Relaxed structures: Cd2Hg3Zn3S8

In Cd2Hg3Zn3S8, one Zn atom in 6 (site 1 of 2) was replaced by Mg, Al or Bi. All runs used one cell of 32 atoms, in which the atoms and the lattice relaxed.

Cd2Hg3Zn3S8 (P-4), relaxed in r2SCAN:
{"group": "P-4", "cell": {"a": 5.723, "c": 11.336}, "sites": [["Cd", "1a", 0, 0, 0], ["Cd", "1b", 0, 0, 0.5], ["Hg", "1c", 0.5, 0.5, 0], ["Hg", "2g", 0, 0.5, 0.7417], ["S", "4h", 0.2303, 0.2641, 0.1358], ["S", "4h", 0.2468, 0.7183, 0.3798], ["Zn", "1d", 0.5, 0.5, 0.5], ["Zn", "2g", 0, 0.5, 0.2573]]}

Cd2Hg3Zn3S8 (P-4), relaxed in PBEsol:
{"group": "P-4", "cell": {"a": 5.675, "c": 11.261}, "sites": [["Cd", "1a", 0, 0, 0], ["Cd", "1b", 0, 0, 0.5], ["Hg", "1c", 0.5, 0.5, 0], ["Hg", "2g", 0, 0.5, 0.7419], ["S", "4h", 0.2312, 0.2636, 0.1354], ["S", "4h", 0.247, 0.7193, 0.3796], ["Zn", "1d", 0.5, 0.5, 0.5], ["Zn", "2g", 0, 0.5, 0.257]]}

Cd2Hg3Zn3S8 (P-4), relaxed in r2SCAN+D3(BJ)-ATM:
{"group": "P-4", "cell": {"a": 5.702, "c": 11.29}, "sites": [["Cd", "1a", 0, 0, 0], ["Cd", "1b", 0, 0, 0.5], ["Hg", "1c", 0.5, 0.5, 0], ["Hg", "2g", 0, 0.5, 0.7415], ["S", "4h", 0.2303, 0.2641, 0.1358], ["S", "4h", 0.2468, 0.7182, 0.3798], ["Zn", "1d", 0.5, 0.5, 0.5], ["Zn", "2g", 0, 0.5, 0.2573]]}

Mg substituting for Zn (site 1 of 2) in Cd2Hg3Zn3S8 (P-4), 1 in 6, relaxed in r2SCAN:
32
Lattice="-5.727 5.7402 0 -5.7279 -5.7411 0 5.7274 0.0004 11.3984" pbc="T T T"
S -4.217 -1.319 1.549
S -1.511 1.319 1.549
S -7.196 1.374 1.48
S -4.258 4.366 1.48
Hg -5.728 -2.871 2.938
Mg -8.591 -0.001 2.919
Zn -2.864 0 2.935
Hg -5.727 2.87 2.959
S -1.614 -1.414 4.332
S -4.113 1.413 4.332
S -4.15 -4.28 4.388
S -7.305 -1.461 4.388
Zn -2.871 -2.84 5.723
Cd -5.706 -0.005 5.721
Cd -0.021 0.004 5.721
Zn -2.857 2.84 5.723
S -1.405 -4.112 7.058
S -4.301 -1.599 7.106
S 1.404 -1.629 7.058
S -1.426 1.599 7.106
Hg 2.864 0 8.392
Zn 0 -2.87 8.467
Hg -2.864 0 8.519
Zn 0 2.87 8.463
S 1.331 1.5 9.815
S -1.33 4.24 9.815
S -1.308 -1.528 9.867
S -4.419 1.527 9.867
Hg 2.864 -2.829 11.372
Cd 0.027 0.006 11.378
Cd 5.7 -0.005 11.378
Hg 2.863 2.829 11.372

Mg substituting for Zn (site 1 of 2) in Cd2Hg3Zn3S8 (P-4), 1 in 6, relaxed in PBEsol:
32
Lattice="-5.6783 5.6931 0 -5.6798 -5.6946 0 5.679 0.0007 11.3275" pbc="T T T"
S -4.184 -1.314 1.536
S -1.495 1.313 1.536
S -7.126 1.373 1.459
S -4.231 4.32 1.459
Hg -5.679 -2.848 2.916
Mg -8.519 -0.001 2.897
Zn -2.84 0 2.912
Hg -5.679 2.846 2.939
S -1.594 -1.403 4.303
S -4.085 1.402 4.303
S -4.125 -4.238 4.366
S -7.234 -1.458 4.366
Zn -2.845 -2.813 5.691
Cd -5.659 -0.004 5.685
Cd -0.02 0.004 5.685
Zn -2.834 2.812 5.691
S -1.394 -4.083 7.016
S 1.393 -1.611 7.016
S -4.265 -1.578 7.067
S -1.414 1.577 7.067
Hg 2.84 0 8.344
Zn 0 -2.847 8.418
Zn 0 2.847 8.415
Hg -2.84 0 8.468
S -1.301 -1.513 9.81
S -4.378 1.512 9.81
S 1.327 1.486 9.756
S -1.326 4.208 9.756
Hg 2.837 -2.807 11.301
Cd 0.03 0.005 11.304
Cd 5.649 -0.004 11.304
Hg 2.842 2.808 11.301

Mg substituting for Zn (site 1 of 2) in Cd2Hg3Zn3S8 (P-4), 1 in 6, relaxed in r2SCAN+D3(BJ)-ATM:
32
Lattice="-5.7045 5.7187 0 -5.7056 -5.7197 0 5.7051 0.0005 11.3522" pbc="T T T"
S -4.2 -1.314 1.544
S -1.505 1.313 1.544
S -7.169 1.37 1.474
S -4.241 4.348 1.474
Hg -5.705 -2.86 2.926
Mg -8.558 -0.001 2.907
Zn -2.853 0 2.923
Hg -5.705 2.859 2.951
S -1.609 -1.408 4.315
S -4.096 1.407 4.315
S -4.133 -4.264 4.371
S -7.278 -1.456 4.371
Zn -2.86 -2.829 5.7
Cd -5.684 -0.005 5.698
Cd -0.021 0.005 5.698
Zn -2.845 2.828 5.7
S -1.399 -4.095 7.028
S 1.398 -1.624 7.028
S -4.284 -1.593 7.078
S -1.421 1.593 7.078
Zn 0 -2.86 8.433
Hg 2.853 0 8.354
Zn 0 2.86 8.429
Hg -2.853 0 8.486
S -1.303 -1.523 9.827
S -4.402 1.522 9.827
S 1.326 1.494 9.773
S -1.325 4.225 9.773
Hg 2.853 -2.816 11.325
Cd 0.027 0.006 11.332
Cd 5.678 -0.006 11.332
Hg 2.852 2.817 11.325

Al substituting for Zn (site 1 of 2) in Cd2Hg3Zn3S8 (P-4), 1 in 6, relaxed in r2SCAN:
32
Lattice="-5.7536 5.7387 0 -5.7699 -5.755 0 5.7618 0.0082 11.3397" pbc="T T T"
Cd -11.5 -0.01 0.016
Cd -5.786 -0.014 0.016
S -4.216 -1.297 1.543
S -1.545 1.289 1.543
S -7.331 1.283 1.605
S -4.184 4.447 1.605
Hg -5.766 -2.882 2.749
Al -8.643 -0.012 2.94
Zn -2.881 -0.004 2.952
Hg -5.758 2.865 3.011
S -4.119 -4.368 4.276
S -7.413 -1.395 4.276
S -1.633 -1.416 4.334
S -4.128 1.408 4.334
Zn -2.86 -2.892 5.683
Cd -5.763 0.002 5.691
Cd 0.001 -0.01 5.691
Zn -2.901 2.884 5.683
S -1.435 -4.141 7.048
S -4.351 -1.651 6.996
S 1.427 -1.606 7.048
S -1.411 1.643 6.996
Zn -0.004 -2.873 8.412
Hg -2.881 -0.004 8.367
Zn 0.004 2.873 8.405
Hg 2.881 0.004 8.486
S -1.32 -1.497 9.777
S -4.442 1.489 9.777
S 1.285 1.523 9.818
S -1.277 4.224 9.818
Hg -2.841 -2.908 11.268
Hg 2.833 -2.839 11.268

Al substituting for Zn (site 1 of 2) in Cd2Hg3Zn3S8 (P-4), 1 in 6, relaxed in PBEsol:
32
Lattice="-5.7004 5.6892 0 -5.7142 -5.7029 0 5.7073 0.0069 11.2777" pbc="T T T"
Cd -11.397 -0.003 0.008
Cd -5.725 -0.017 0.008
S -4.183 -1.296 1.529
S -1.525 1.289 1.529
S -7.248 1.289 1.578
S -4.159 4.393 1.578
Hg -5.711 -2.855 2.761
Al -8.561 -0.01 2.914
Zn -2.854 -0.003 2.923
Hg -5.704 2.841 2.987
S -4.094 -4.317 4.256
S -7.328 -1.393 4.256
S -1.612 -1.404 4.303
S -4.095 1.397 4.303
Zn -2.833 -2.861 5.654
Cd -5.707 0.007 5.66
Cd -0.001 -0.014 5.66
Zn -2.875 2.854 5.654
S -1.423 -4.111 7.012
S -4.309 -1.625 6.965
S 1.416 -1.585 7.012
S -1.398 1.618 6.965
Hg -2.854 -0.003 8.328
Zn -0.003 -2.848 8.371
Hg 2.854 0.003 8.435
Zn 0.003 2.848 8.367
S -1.316 -1.484 9.728
S -4.392 1.477 9.728
S 1.286 1.508 9.769
S -1.279 4.188 9.769
Hg -2.817 -2.875 11.217
Hg 2.81 -2.821 11.217

Al substituting for Zn (site 1 of 2) in Cd2Hg3Zn3S8 (P-4), 1 in 6, relaxed in r2SCAN+D3(BJ)-ATM:
32
Lattice="-5.732 5.7158 0 -5.7493 -5.7331 0 5.7406 0.0087 11.2918" pbc="T T T"
Cd -11.458 -0.011 0.017
Cd -5.764 -0.015 0.017
S -4.2 -1.292 1.538
S -1.54 1.283 1.538
S -7.305 1.28 1.596
S -4.167 4.427 1.596
Hg -5.745 -2.871 2.743
Al -8.611 -0.013 2.928
Zn -2.87 -0.004 2.942
Hg -5.736 2.854 2.992
S -4.106 -4.35 4.259
S -7.384 -1.392 4.259
S -1.627 -1.412 4.316
S -4.114 1.403 4.316
Zn -2.85 -2.882 5.658
Cd -5.742 0.002 5.668
Cd 0.001 -0.011 5.668
Zn -2.891 2.873 5.658
S -1.431 -4.126 7.019
S -4.335 -1.646 6.966
S 1.422 -1.599 7.019
S -1.405 1.637 6.966
Hg -2.87 -0.004 8.328
Zn -0.004 -2.862 8.376
Zn 0.004 2.862 8.368
Hg 2.87 0.004 8.453
S -1.315 -1.49 9.735
S -4.426 1.482 9.735
S 1.28 1.518 9.777
S -1.271 4.206 9.777
Hg -2.83 -2.896 11.221
Hg 2.821 -2.828 11.221

Bi substituting for Zn (site 1 of 2) in Cd2Hg3Zn3S8 (P-4), 1 in 6, relaxed in r2SCAN:
32
Lattice="-5.7629 5.7991 0 -5.7747 -5.8109 0 5.7688 0.0059 11.5765" pbc="T T T"
S -7.16 1.539 1.352
S -4.372 4.254 1.352
S -4.237 -1.293 1.577
S -1.532 1.287 1.577
Hg -5.772 -2.908 2.807
Bi -8.653 -0.009 2.981
Zn -2.884 -0.003 3.006
Hg -5.766 2.897 3.11
S -1.644 -1.416 4.426
S -4.124 1.41 4.426
S -4.317 -4.193 4.62
S -7.227 -1.624 4.62
Zn -2.876 -2.805 5.89
Cd -5.682 0.006 5.889
Cd -0.087 -0.012 5.889
Zn -2.893 2.799 5.89
S -1.407 -4.144 7.147
S 1.401 -1.661 7.147
S -4.308 -1.598 7.283
S -1.461 1.592 7.283
Hg 2.884 0.003 8.459
Zn -0.003 -2.902 8.577
Zn 0.003 2.902 8.581
Hg -2.884 -0.003 8.774
S 1.335 1.487 9.896
S -1.329 4.318 9.896
S -1.283 -1.562 10.023
S -4.486 1.556 10.023
Hg 2.823 -2.739 11.429
Hg 2.946 2.745 11.429
Cd 0.07 0.003 11.507
Cd 5.699 0.003 11.507

Bi substituting for Zn (site 1 of 2) in Cd2Hg3Zn3S8 (P-4), 1 in 6, relaxed in PBEsol:
32
Lattice="-5.7123 5.7476 0 -5.7244 -5.7598 0 5.7183 0.0061 11.4935" pbc="T T T"
S -7.081 1.531 1.336
S -4.35 4.211 1.336
S -4.202 -1.295 1.559
S -1.516 1.289 1.559
Hg -5.721 -2.883 2.807
Bi -8.577 -0.009 2.951
Zn -2.859 -0.003 2.973
Hg -5.715 2.871 3.079
S -1.623 -1.405 4.388
S -4.096 1.399 4.388
S -4.287 -4.151 4.585
S -7.156 -1.615 4.585
Zn -2.846 -2.78 5.845
Cd -5.638 0.011 5.841
Cd -0.081 -0.017 5.841
Zn -2.873 2.774 5.845
S -1.398 -4.115 7.104
S 1.392 -1.638 7.104
S -4.275 -1.579 7.228
S -1.443 1.573 7.228
Hg 2.859 0.003 8.413
Zn -0.003 -2.877 8.523
Zn 0.003 2.877 8.529
Hg -2.859 -0.003 8.688
S 1.333 1.475 9.838
S -1.327 4.278 9.838
S -1.284 -1.544 9.953
S -4.435 1.538 9.953
Hg 2.801 -2.731 11.36
Cd 0.072 -0.007 11.421
Cd 5.647 0.013 11.421
Hg 2.917 2.737 11.36

Bi substituting for Zn (site 1 of 2) in Cd2Hg3Zn3S8 (P-4), 1 in 6, relaxed in r2SCAN+D3(BJ)-ATM:
32
Lattice="-5.7362 5.7769 0 -5.7483 -5.789 0 5.7422 0.0061 11.5318" pbc="T T T"
S -7.133 1.541 1.343
S -4.345 4.23 1.343
S -4.219 -1.284 1.572
S -1.523 1.278 1.572
Hg -5.745 -2.898 2.794
Bi -8.613 -0.009 2.972
Zn -2.871 -0.003 2.996
Hg -5.739 2.885 3.097
S -1.637 -1.41 4.408
S -4.106 1.404 4.408
S -4.299 -4.173 4.606
S -7.191 -1.622 4.606
Zn -2.862 -2.791 5.867
Cd -5.655 0.005 5.866
Cd -0.088 -0.011 5.866
Zn -2.88 2.785 5.867
S -1.399 -4.127 7.117
S 1.393 -1.656 7.117
S -4.285 -1.59 7.259
S -1.457 1.584 7.259
Hg 2.871 0.003 8.416
Zn -0.003 -2.891 8.544
Zn 0.003 2.891 8.546
Hg -2.871 -0.003 8.75
S 1.327 1.476 9.854
S -1.321 4.307 9.854
S -1.276 -1.559 9.988
S -4.467 1.553 9.988
Hg 2.807 -2.717 11.381
Hg 2.935 2.723 11.381
Cd 0.065 0.006 11.466
Cd 5.677 0 11.466
